Relaxed structures: NbMn2

In NbMn2, the spins of the Mn atoms were started parallel, alternating in sign from one plane of Mn to the next, or absent. The atoms, the lattice and the sizes of the moments relaxed in each state.

NbMn2 (P63/mmc), spins ferromagnetic, relaxed in PBE (GPAW):
{"group": "P6_3/mmc", "cell": {"a": 4.81, "c": 7.886}, "sites": [["Mn", "2a", 0, 0, 0], ["Mn", "6h", 0.1714, 0.3429, 0.25], ["Nb", "4f", "1/3", "2/3", 0.5626]]}

NbMn2 (P63/mmc), no spin, relaxed in PBE (GPAW):
{"group": "P6_3/mmc", "cell": {"a": 4.81, "c": 7.874}, "sites": [["Mn", "2a", 0, 0, 0], ["Mn", "6h", 0.1715, 0.343, 0.25], ["Nb", "4f", "1/3", "2/3", 0.5623]]}
